Relaxed structures: B4P3As

In B4P3As, a fraction x of the As atoms was replaced by Sb. Every composition used one cell of 16 atoms with 2 of these sites, and the atoms and the lattice relaxed.

B4P3As (I-42m), relaxed in HSE06 (VASP):
{"group": "I-42m", "cell": {"a": 4.58, "c": 9.157}, "sites": [["As", "2a", 0, 0, 0], ["B", "8i", 0.2408, 0.2408, 0.6281], ["P", "2b", 0, 0, 0.5], ["P", "4d", 0, 0.5, 0.25]]}

B4P3As (I-42m), relaxed in r2SCAN (VASP):
{"group": "I-42m", "cell": {"a": 4.594, "c": 9.184}, "sites": [["As", "2b", 0, 0, 0.5], ["B", "8i", 0.2407, 0.2407, 0.1282], ["P", "2a", 0, 0, 0], ["P", "4d", 0, 0.5, 0.25]]}

B8P6SbAs (Amm2), relaxed in r2SCAN (VASP):
{"group": "Amm2", "cell": {"a": 6.582, "b": 6.58, "c": 9.292}, "sites": [["As", "2b", 0.5, 0, 0.9999], ["B", "4c", 0.2409, 0, 0.8725], ["B", "4c", 0.2742, 0, 0.3661], ["B", "4d", 0, 0.2284, 0.1359], ["B", "4e", 0.5, 0.2383, 0.6257], ["P", "2a", 0, 0, 0.0022], ["P", "2b", 0.5, 0, 0.4982], ["P", "8f", 0.2535, 0.2488, 0.2499], ["Sb", "2a", 0, 0, 0.4998]]}

B4P3Sb (I-42m), relaxed in HSE06 (VASP):
{"group": "I-42m", "cell": {"a": 4.693, "c": 9.356}, "sites": [["B", "8i", 0.2265, 0.2265, 0.6331], ["P", "2b", 0, 0, 0.5], ["P", "4d", 0, 0.5, 0.25], ["Sb", "2a", 0, 0, 0]]}

B4P3Sb (started in I-42m), relaxed in PBEsol (VASP) (doubtful: it relaxed to a cell whose proportions differ from the given one's by over 8%):
{"group": "Fmm2", "cell": {"a": 6.64, "b": 6.641, "c": 9.357}, "sites": [["B", "8c", 0, 0.2258, 0.8665], ["B", "8d", 0.2258, 0, 0.1335], ["P", "4a", 0, 0, 0], ["P", "8b", 0.25, 0.25, 0.25], ["Sb", "4a", 0, 0, 0.5]]}

B4P3Sb (started in I-42m), relaxed in r2SCAN (VASP):
{"group": "Fmm2", "cell": {"a": 6.661, "b": 6.662, "c": 9.388}, "sites": [["B", "8c", 0, 0.2263, 0.8669], ["B", "8d", 0.2263, 0, 0.1331], ["P", "4a", 0, 0, 0], ["P", "8b", 0.25, 0.25, 0.25], ["Sb", "4a", 0, 0, 0.5]]}
